Relaxed structures: Ag3ZnAl6

One point defect at a time was put into Ag3ZnAl6: Al vacancy (site 1 of 3); Ag-on-Zn antisite; Al-on-Ag antisite (site 2 of 2). The perfect cell has 40 atoms. Its lattice was held, and the atoms relaxed.

Ag3ZnAl6 (P-3m1), relaxed in r2SCAN:
{"group": "P-3m1", "cell": {"a": 2.928, "c": 21.842}, "sites": [["Ag", "1a", 0, 0, 0], ["Ag", "2c", 0, 0, 0.301], ["Al", "2d", "1/3", "2/3", 0.1004], ["Al", "2d", "1/3", "2/3", 0.4029], ["Al", "2d", "1/3", "2/3", 0.7996], ["Zn", "1b", 0, 0, 0.5]]}

Ag3ZnAl6 (P-3m1), relaxed in r2SCAN+rVV10:
{"group": "P-3m1", "cell": {"a": 2.917, "c": 21.813}, "sites": [["Ag", "1a", 0, 0, 0], ["Ag", "2c", 0, 0, 0.3011], ["Al", "2d", "1/3", "2/3", 0.2005], ["Al", "2d", "1/3", "2/3", 0.5971], ["Al", "2d", "1/3", "2/3", 0.8996], ["Zn", "1b", 0, 0, 0.5]]}

A neutral Al vacancy (site 1 of 3) in Ag3ZnAl6 (P-3m1), 40-atom cell, relaxed in r2SCAN:
{"group": "P3m1", "cell": {"a": 5.856, "c": 21.842}, "sites": [["Ag", "1b", "1/3", "2/3", 0.0008], ["Ag", "1b", "1/3", "2/3", 0.2977], ["Ag", "1b", "1/3", "2/3", 0.6992], ["Ag", "3d", 0.3313, 0.1656, 0.0004], ["Ag", "3d", 0.3334, 0.1667, 0.6993], ["Ag", "3d", 0.3338, 0.1669, 0.3021], ["Al", "1a", 0, 0, 0.4034], ["Al", "1a", 0, 0, 0.8], ["Al", "1c", "2/3", "1/3", 0.2003], ["Al", "1c", "2/3", "1/3", 0.5977], ["Al", "1c", "2/3", "1/3", 0.9], ["Al", "3d", 0.0002, 0.5001, 0.8], ["Al", "3d", 0.0033, 0.5016, 0.4029], ["Al", "3d", 0.1622, 0.3244, 0.1985], ["Al", "3d", 0.1662, 0.3324, 0.9006], ["Al", "3d", 0.1668, 0.3336, 0.5974], ["Al", "3d", 0.5011, 0.0023, 0.0987], ["Zn", "1b", "1/3", "2/3", 0.5003], ["Zn", "3d", 0.3347, 0.1673, 0.5002]]}

A neutral Al vacancy (site 1 of 3) in Ag3ZnAl6 (P-3m1), 40-atom cell, relaxed in PBEsol:
{"group": "P3m1", "cell": {"a": 5.862, "c": 21.671}, "sites": [["Ag", "1b", "1/3", "2/3", 0.0005], ["Ag", "1b", "1/3", "2/3", 0.2974], ["Ag", "1b", "1/3", "2/3", 0.6993], ["Ag", "3d", 0.3306, 0.1653, 0.0004], ["Ag", "3d", 0.3334, 0.1667, 0.6994], ["Ag", "3d", 0.3337, 0.1669, 0.3021], ["Al", "1a", 0, 0, 0.4031], ["Al", "1a", 0, 0, 0.7995], ["Al", "1c", "2/3", "1/3", 0.201], ["Al", "1c", "2/3", "1/3", 0.5983], ["Al", "1c", "2/3", "1/3", 0.9009], ["Al", "3d", 0.0001, 0.5001, 0.7997], ["Al", "3d", 0.0037, 0.5018, 0.4024], ["Al", "3d", 0.1618, 0.3237, 0.1988], ["Al", "3d", 0.1661, 0.3321, 0.9011], ["Al", "3d", 0.1667, 0.3334, 0.5978], ["Al", "3d", 0.5012, 0.0023, 0.098], ["Zn", "1b", "1/3", "2/3", 0.5004], ["Zn", "3d", 0.3354, 0.1677, 0.5002]]}

A neutral Al vacancy (site 1 of 3) in Ag3ZnAl6 (P-3m1), 40-atom cell, relaxed in r2SCAN+rVV10:
{"group": "P3m1", "cell": {"a": 5.834, "c": 21.813}, "sites": [["Ag", "1b", "1/3", "2/3", 0.0007], ["Ag", "1b", "1/3", "2/3", 0.2979], ["Ag", "1b", "1/3", "2/3", 0.6991], ["Ag", "3d", 0.331, 0.1655, 0.0005], ["Ag", "3d", 0.3334, 0.1667, 0.6992], ["Ag", "3d", 0.3337, 0.1669, 0.3021], ["Al", "1a", 0, 0, 0.4034], ["Al", "1a", 0, 0, 0.7999], ["Al", "1c", "2/3", "1/3", 0.2004], ["Al", "1c", "2/3", "1/3", 0.5977], ["Al", "1c", "2/3", "1/3", 0.9002], ["Al", "3d", 0.0001, 0.5001, 0.7999], ["Al", "3d", 0.003, 0.5015, 0.4029], ["Al", "3d", 0.1623, 0.3246, 0.1985], ["Al", "3d", 0.1661, 0.3323, 0.9007], ["Al", "3d", 0.1668, 0.3336, 0.5974], ["Al", "3d", 0.5011, 0.0022, 0.0987], ["Zn", "1b", "1/3", "2/3", 0.5003], ["Zn", "3d", 0.3346, 0.1673, 0.5002]]}

A neutral Ag-on-Zn antisite in Ag3ZnAl6 (P-3m1), 40-atom cell, relaxed in r2SCAN:
{"group": "P-3m1", "cell": {"a": 5.856, "c": 21.842}, "sites": [["Ag", "1a", 0, 0, 0], ["Ag", "1b", 0, 0, 0.5], ["Ag", "2c", 0, 0, 0.3001], ["Ag", "3e", 0, 0.5, 0], ["Ag", "6i", 0.0001, 0.5001, 0.7], ["Al", "2d", "1/3", "2/3", 0.1998], ["Al", "2d", "1/3", "2/3", 0.5984], ["Al", "2d", "1/3", "2/3", 0.8999], ["Al", "6i", 0.1666, 0.3333, 0.8003], ["Al", "6i", 0.1667, 0.3333, 0.1], ["Al", "6i", 0.1688, 0.3377, 0.4011], ["Zn", "3f", 0, 0.5, 0.5]]}

A neutral Ag-on-Zn antisite in Ag3ZnAl6 (P-3m1), 40-atom cell, relaxed in PBEsol:
{"group": "P-3m1", "cell": {"a": 5.862, "c": 21.671}, "sites": [["Ag", "1a", 0, 0, 0], ["Ag", "1b", 0, 0, 0.5], ["Ag", "2c", 0, 0, 0.3008], ["Ag", "3e", 0, 0.5, 0], ["Ag", "6i", 0.0002, 0.5001, 0.6995], ["Al", "2d", "1/3", "2/3", 0.2007], ["Al", "2d", "1/3", "2/3", 0.5984], ["Al", "2d", "1/3", "2/3", 0.9002], ["Al", "6i", 0.1666, 0.3332, 0.7994], ["Al", "6i", 0.1666, 0.3333, 0.0997], ["Al", "6i", 0.169, 0.3379, 0.4015], ["Zn", "3f", 0, 0.5, 0.5]]}

A neutral Ag-on-Zn antisite in Ag3ZnAl6 (P-3m1), 40-atom cell, relaxed in r2SCAN+rVV10:
{"group": "P-3m1", "cell": {"a": 5.834, "c": 21.813}, "sites": [["Ag", "1a", 0, 0, 0], ["Ag", "1b", 0, 0, 0.5], ["Ag", "2c", 0, 0, 0.3003], ["Ag", "3e", 0, 0.5, 0], ["Ag", "6i", 0.0002, 0.5001, 0.6999], ["Al", "2d", "1/3", "2/3", 0.1999], ["Al", "2d", "1/3", "2/3", 0.5984], ["Al", "2d", "1/3", "2/3", 0.8999], ["Al", "6i", 0.1666, 0.3332, 0.8001], ["Al", "6i", 0.1666, 0.3333, 0.0999], ["Al", "6i", 0.1688, 0.3376, 0.4012], ["Zn", "3f", 0, 0.5, 0.5]]}

A neutral Al-on-Ag antisite (site 2 of 2) in Ag3ZnAl6 (P-3m1), 40-atom cell, relaxed in r2SCAN:
{"group": "P3m1", "cell": {"a": 5.856, "c": 21.842}, "sites": [["Ag", "1a", 0, 0, 0.699], ["Ag", "1a", 0, 0, 0.9991], ["Ag", "3d", 0.0001, 0.5, 0.6997], ["Ag", "3d", 0.0004, 0.5002, 0.3005], ["Ag", "3d", 0.5001, 0.0002, 0.9992], ["Al", "1a", 0, 0, 0.3013], ["Al", "1b", "1/3", "2/3", 0.1999], ["Al", "1b", "1/3", "2/3", 0.5984], ["Al", "1b", "1/3", "2/3", 0.8991], ["Al", "1c", "2/3", "1/3", 0.0999], ["Al", "1c", "2/3", "1/3", 0.4036], ["Al", "1c", "2/3", "1/3", 0.7996], ["Al", "3d", 0.1638, 0.3276, 0.4037], ["Al", "3d", 0.1667, 0.3335, 0.7995], ["Al", "3d", 0.1673, 0.3345, 0.0994], ["Al", "3d", 0.3315, 0.1658, 0.1992], ["Al", "3d", 0.3334, 0.1667, 0.8991], ["Al", "3d", 0.3357, 0.1678, 0.5982], ["Zn", "1a", 0, 0, 0.5023], ["Zn", "3d", 0.0014, 0.5007, 0.5009]]}

A neutral Al-on-Ag antisite (site 2 of 2) in Ag3ZnAl6 (P-3m1), 40-atom cell, relaxed in PBEsol:
{"group": "P3m1", "cell": {"a": 5.862, "c": 21.671}, "sites": [["Ag", "1a", 0, 0, 0.6991], ["Ag", "1a", 0, 0, 0.9992], ["Ag", "3d", 0.0001, 0.5, 0.6998], ["Ag", "3d", 0.0003, 0.5001, 0.3003], ["Ag", "3d", 0.5001, 0.0002, 0.9992], ["Al", "1a", 0, 0, 0.3011], ["Al", "1b", "1/3", "2/3", 0.2005], ["Al", "1b", "1/3", "2/3", 0.5989], ["Al", "1b", "1/3", "2/3", 0.8997], ["Al", "1c", "2/3", "1/3", 0.099], ["Al", "1c", "2/3", "1/3", 0.4027], ["Al", "1c", "2/3", "1/3", 0.7992], ["Al", "3d", 0.1644, 0.3289, 0.4035], ["Al", "3d", 0.1667, 0.3334, 0.7991], ["Al", "3d", 0.1674, 0.3348, 0.0987], ["Al", "3d", 0.3321, 0.1661, 0.1993], ["Al", "3d", 0.3332, 0.1666, 0.8998], ["Al", "3d", 0.3356, 0.1678, 0.5988], ["Zn", "1a", 0, 0, 0.5024], ["Zn", "3d", 0.0004, 0.5002, 0.501]]}

A neutral Al-on-Ag antisite (site 2 of 2) in Ag3ZnAl6 (P-3m1), 40-atom cell, relaxed in r2SCAN+rVV10:
{"group": "P3m1", "cell": {"a": 5.834, "c": 21.813}, "sites": [["Ag", "1a", 0, 0, 0.6989], ["Ag", "1a", 0, 0, 0.999], ["Ag", "3d", 0.0001, 0.5, 0.6996], ["Ag", "3d", 0.0004, 0.5002, 0.3006], ["Ag", "3d", 0.5001, 0.0001, 0.9991], ["Al", "1a", 0, 0, 0.3014], ["Al", "1b", "1/3", "2/3", 0.2], ["Al", "1b", "1/3", "2/3", 0.5984], ["Al", "1b", "1/3", "2/3", 0.8991], ["Al", "1c", "2/3", "1/3", 0.0997], ["Al", "1c", "2/3", "1/3", 0.4037], ["Al", "1c", "2/3", "1/3", 0.7994], ["Al", "3d", 0.164, 0.3279, 0.4038], ["Al", "3d", 0.1667, 0.3334, 0.7993], ["Al", "3d", 0.1672, 0.3344, 0.0993], ["Al", "3d", 0.3317, 0.1658, 0.1993], ["Al", "3d", 0.3334, 0.1667, 0.8991], ["Al", "3d", 0.3355, 0.1677, 0.5982], ["Zn", "1a", 0, 0, 0.5024], ["Zn", "3d", 0.0012, 0.5006, 0.501]]}
